Trigonal AuGaO2 from first principles

AuGaO2 was derived from CuGaO2 (R-3m) by replacing Cu by Au.

How was it computed?
The geometry is from PBEsol (VASP, 520 eV cutoff) under symmetry constraints. Values from the machine-learned potential PET-OMAD-S follow a separate relaxation.

Computing times, on virtual CPUs of a shared Intel Xeon server
Method | k-points | One run
PBEsol (VASP) | 14×14×14 | 92 s on 1 CPU
PET-OMAD-S | n/a | under 1 s on 1 CPU
One run is the wall time to compute the 4-atom cell from scratch, at fixed geometry with those k-points, plus any analysis of its bands, orbitals and charges, which differs between methods.

The density of states is a broadened average over interpolated bands, and can be 20% or more from the value at the Fermi level itself.

Where are the atoms?
data_AuGaO2
_symmetry_space_group_name_H-M 'R-3m'
_symmetry_Int_Tables_number 166
_cell_length_a 3.001
_cell_length_b 3.001
_cell_length_c 18.432
_cell_angle_alpha 90
_cell_angle_beta 90
_cell_angle_gamma 120
loop_
_atom_site_label
_atom_site_fract_x
_atom_site_fract_y
_atom_site_fract_z
O1 0 0 0.1126
Au1 0 0 0
Ga1 0 0 0.5

What does the calculation predict?
Formation energy (eV/atom): PBEsol gives −1.248
Volume per atom (Å³): PBEsol gives 11.98, PET-OMAD-S gives 11.95
Bulk modulus (GPa): PET-OMAD-S gives 167
Density of states at E_F (states/eV per atom): PBEsol gives 0.09
Highest phonon at Γ (cm⁻¹): PET-OMAD-S gives 642

It has no band gap in PBEsol, and the states at the Fermi level are mainly Au d.

What is known of its stability?
At 0 K, PBEsol in the program ABINIT finds no imaginary vibration at the zone centre.